Relaxed structures: Sr3Pt

In Sr3Pt, one Pt atom in 6 was replaced by Ag or Au. All runs used one cell of 24 atoms, in which the atoms and the lattice relaxed.

Sr3Pt (P312), relaxed in r2SCAN:
{"group": "P312", "cell": {"a": 7.435, "c": 7.103}, "sites": [["Pt", "1c", "1/3", "2/3", 0], ["Pt", "1f", "2/3", "1/3", 0.5], ["Sr", "6l", 0.0003, 0.3451, 0.7496]]}

Sr3Pt (P312), relaxed in PBEsol:
{"group": "P312", "cell": {"a": 7.31, "c": 6.988}, "sites": [["Pt", "1c", "1/3", "2/3", 0], ["Pt", "1f", "2/3", "1/3", 0.5], ["Sr", "6l", 0.0004, 0.343, 0.7495]]}

Sr3Pt (P312), relaxed in r2SCAN+SOC:
{"group": "P312", "cell": {"a": 7.427, "c": 7.107}, "sites": [["Pt", "1c", "1/3", "2/3", 0], ["Pt", "1f", "2/3", "1/3", 0.5], ["Sr", "6l", 0.3451, 0.0003, 0.7504]]}

Sr3Pt (P312), relaxed in HSEsol+SOC:
{"group": "P312", "cell": {"a": 7.362, "c": 7.041}, "sites": [["Pt", "1c", "1/3", "2/3", 0], ["Pt", "1f", "2/3", "1/3", 0.5], ["Sr", "6l", 0.3452, 0.0004, 0.7504]]}

Sr3Pt (P312), relaxed in HSE06:
{"group": "P312", "cell": {"a": 7.462, "c": 7.127}, "sites": [["Pt", "1c", "1/3", "2/3", 0], ["Pt", "1f", "2/3", "1/3", 0.5], ["Sr", "6l", 0.0004, 0.3455, 0.7495]]}

Ag substituting for Pt in Sr3Pt (P312), 1 in 6, relaxed in r2SCAN:
{"group": "R32", "cell": {"a": 12.969, "c": 21.416}, "sites": [["Ag", "3a", 0, 0, 0], ["Pt", "6c", 0, 0, 0.3326], ["Pt", "9e", 0, 0.3307, 0.5], ["Sr", "18f", 0.1015, 0.2193, 0.7494], ["Sr", "18f", 0.1028, 0.2169, 0.4158], ["Sr", "18f", 0.1056, 0.5492, 0.7538]]}

Ag substituting for Pt in Sr3Pt (P312), 1 in 6, relaxed in PBEsol:
{"group": "R32", "cell": {"a": 12.743, "c": 21.064}, "sites": [["Ag", "3a", 0, 0, 0], ["Pt", "6c", 0, 0, 0.3327], ["Pt", "9e", 0, 0.3311, 0.5], ["Sr", "18f", 0.103, 0.2201, 0.7493], ["Sr", "18f", 0.1042, 0.2178, 0.4159], ["Sr", "18f", 0.1054, 0.5501, 0.7537]]}

Ag substituting for Pt in Sr3Pt (P312), 1 in 6, relaxed in r2SCAN+SOC:
{"group": "R32", "cell": {"a": 12.96, "c": 21.425}, "sites": [["Ag", "3b", 0, 0, 0.5], ["Pt", "6c", 0, 0, 0.1673], ["Pt", "9d", 0, 0.3307, 0], ["Sr", "18f", 0.1013, 0.2192, 0.2494], ["Sr", "18f", 0.1027, 0.2169, 0.9159], ["Sr", "18f", 0.1056, 0.5491, 0.2539]]}

Ag substituting for Pt in Sr3Pt (P312), 1 in 6, relaxed in HSEsol+SOC:
{"group": "R32", "cell": {"a": 12.856, "c": 21.231}, "sites": [["Ag", "3a", 0, 0, 0], ["Pt", "6c", 0, 0, 0.3326], ["Pt", "9e", 0, 0.3308, 0.5], ["Sr", "18f", 0.1013, 0.2194, 0.7493], ["Sr", "18f", 0.1025, 0.2168, 0.4158], ["Sr", "18f", 0.105, 0.549, 0.7542]]}

Ag substituting for Pt in Sr3Pt (P312), 1 in 6, relaxed in HSE06:
{"group": "R32", "cell": {"a": 13.034, "c": 21.496}, "sites": [["Ag", "3a", 0, 0, 0], ["Pt", "6c", 0, 0, 0.3325], ["Pt", "9e", 0, 0.3304, 0.5], ["Sr", "18f", 0.1009, 0.2193, 0.7493], ["Sr", "18f", 0.1024, 0.2166, 0.4157], ["Sr", "18f", 0.1045, 0.5487, 0.7543]]}

Au substituting for Pt in Sr3Pt (P312), 1 in 6, relaxed in r2SCAN:
{"group": "R32", "cell": {"a": 12.944, "c": 21.358}, "sites": [["Au", "3b", 0, 0, 0.5], ["Pt", "6c", 0, 0, 0.1672], ["Pt", "9d", 0, 0.3318, 0], ["Sr", "18f", 0.1024, 0.2188, 0.2497], ["Sr", "18f", 0.1029, 0.2176, 0.916], ["Sr", "18f", 0.1076, 0.2247, 0.5857]]}

Au substituting for Pt in Sr3Pt (P312), 1 in 6, relaxed in PBEsol:
{"group": "R32", "cell": {"a": 12.723, "c": 21.015}, "sites": [["Au", "3b", 0, 0, 0.5], ["Pt", "6c", 0, 0, 0.1672], ["Pt", "9d", 0, 0.3319, 0], ["Sr", "18f", 0.1038, 0.2196, 0.2497], ["Sr", "18f", 0.1043, 0.2184, 0.916], ["Sr", "18f", 0.1081, 0.5505, 0.2523]]}

Au substituting for Pt in Sr3Pt (P312), 1 in 6, relaxed in r2SCAN+SOC:
{"group": "R32", "cell": {"a": 12.93, "c": 21.367}, "sites": [["Au", "3a", 0, 0, 0], ["Pt", "6c", 0, 0, 0.3329], ["Pt", "9e", 0, 0.3319, 0.5], ["Sr", "18f", 0.1023, 0.2188, 0.7497], ["Sr", "18f", 0.1029, 0.2176, 0.4161], ["Sr", "18f", 0.1073, 0.2242, 0.0855]]}

Au substituting for Pt in Sr3Pt (P312), 1 in 6, relaxed in HSEsol+SOC:
{"group": "R32", "cell": {"a": 12.823, "c": 21.171}, "sites": [["Au", "3b", 0, 0, 0.5], ["Pt", "6c", 0, 0, 0.1672], ["Pt", "9d", 0, 0.3318, 0], ["Sr", "18f", 0.1023, 0.2189, 0.2496], ["Sr", "18f", 0.1029, 0.2175, 0.9161], ["Sr", "18f", 0.1076, 0.2246, 0.5857]]}

Au substituting for Pt in Sr3Pt (P312), 1 in 6, relaxed in HSE06:
{"group": "R32", "cell": {"a": 13.004, "c": 21.434}, "sites": [["Au", "3a", 0, 0, 0], ["Pt", "6c", 0, 0, 0.3327], ["Pt", "9e", 0, 0.3316, 0.5], ["Sr", "18f", 0.102, 0.2188, 0.7497], ["Sr", "18f", 0.1026, 0.2173, 0.4159], ["Sr", "18f", 0.1079, 0.2253, 0.0859]]}
